Cu2CdSiO4 (Ama2)

Cu2CdSiO4 was derived from Cu2CdSiS4 (I-42m) by rearranging the Si and Cu atoms into a pattern of space group Ama2, then replacing S by O.

Method
The geometry is from r2SCAN (our DFT code, 500 eV cutoff) under symmetry constraints. Values from PBEsol (our DFT code) and the machine-learned potential MACE-MPA-0 follow a separate relaxation.

Computing times, on virtual CPUs of a shared AMD EPYC server
Method | k-points | One run
r2SCAN (our DFT code) | 5×5×4 | 2 min on 1 CPU
r2SCAN (GPAW) | 5×5×4 | not given
PBEsol (our DFT code) | 5×5×4 | 97 s on 1 CPU
SCAN+rVV10 (VASP) | 5×5×4 | not given
r2SCAN (our DFT code, second run) | 5×5×4 | 69 s on 1 CPU
MACE-MPA-0 | n/a | under 1 s on 1 CPU
One run is the wall time to compute the 16-atom cell from scratch, at fixed geometry with those k-points, plus any analysis of its bands, orbitals and charges, which differs between methods.

The cell's proportions changed by 39% as it relaxed. A machine-learned potential finds that this structure, once disturbed, distorts and gains at least 7 meV per atom.

Structure
The crystal is orthorhombic (Ama2). Its primitive cell in POSCAR format:
Cu2CdSiO4
1.0
-2.0478 2.0478 5.8036
2.0478 -2.0478 5.8036
4.0438 4.0438 0
Cu O Si Cd
4 8 2 2
Direct
0.5527 0.4827 0
0.9827 0.0527 0.5
0.5294 0.0294 0.75
0.5294 0.0294 0.25
0.0469 0.549 0
0.6531 0.1273 0.5
0.1366 0.1607 0.2521
0.6607 0.6366 0.7521
0.6273 0.1531 0
0.049 0.5469 0.5
0.6607 0.6366 0.2479
0.1366 0.1607 0.7479
0.9719 0.4719 0.25
0.9719 0.4719 0.75
0.062 0.9289 0
0.4289 0.562 0.5

Properties
Formation energy (eV/atom): r2SCAN gives −1.349, PBEsol gives −1.226, MACE-MPA-0 gives −1.313
Volume per atom (Å³): r2SCAN gives 12.01, PBEsol gives 11.87, MACE-MPA-0 gives 12.60
Highest TO phonon at Γ (cm⁻¹): PBEsol gives 900, MACE-MPA-0 gives 873

It has no band gap in r2SCAN.

Stability
At 0 K, PBEsol finds it unstable, with imaginary vibration at the zone centre (down to 32i cm⁻¹).